Relaxed structures: Nb2AsP

In Nb2AsP, one As atom in 9 was replaced by C or Si. All runs used one cell of 36 atoms, in which the atoms and the lattice relaxed.

C substituting for As in Nb2AsP (Imm2), 1 in 9, relaxed in PBE:
{"group": "Imm2", "cell": {"a": 10.118, "b": 10.188, "c": 11.546}, "sites": [["As", "4c", 0.164, 0.5, 0.7477], ["As", "4d", 0, 0.3336, 0.2503], ["As", "8e", 0.1702, 0.1689, 0.7526], ["C", "2a", 0, 0, 0.2523], ["Nb", "2a", 0, 0, 0.8385], ["Nb", "2b", 0, 0.5, 0.0775], ["Nb", "4c", 0.1664, 0.5, 0.3384], ["Nb", "4c", 0.1684, 0, 0.5803], ["Nb", "4d", 0, 0.1564, 0.0889], ["Nb", "4d", 0, 0.333, 0.8384], ["Nb", "8e", 0.1562, 0.1533, 0.3317], ["Nb", "8e", 0.1656, 0.3319, 0.5781], ["P", "2b", 0, 0.5, 0.5007], ["P", "4c", 0.168, 0, 0.0027], ["P", "4d", 0, 0.1635, 0.5017], ["P", "8e", 0.1674, 0.3314, 0.9993]]}

Si substituting for As in Nb2AsP (Imm2), 1 in 9, relaxed in PBE:
{"group": "Imm2", "cell": {"a": 10.155, "b": 10.302, "c": 11.572}, "sites": [["As", "4c", 0.1678, 0.5, 0.7501], ["As", "4d", 0, 0.3329, 0.2507], ["As", "8e", 0.1667, 0.1667, 0.751], ["Nb", "2a", 0, 0, 0.8382], ["Nb", "2b", 0, 0.5, 0.0792], ["Nb", "4c", 0.1666, 0.5, 0.3377], ["Nb", "4c", 0.1666, 0, 0.5789], ["Nb", "4d", 0, 0.1659, 0.0794], ["Nb", "4d", 0, 0.3339, 0.8376], ["Nb", "8e", 0.166, 0.1658, 0.337], ["Nb", "8e", 0.1666, 0.3331, 0.5788], ["P", "2b", 0, 0.5, 0.5011], ["P", "4c", 0.1664, 0, 0.0024], ["P", "4d", 0, 0.1658, 0.5001], ["P", "8e", 0.1667, 0.3337, 0.0009], ["Si", "2a", 0, 0, 0.2499]]}
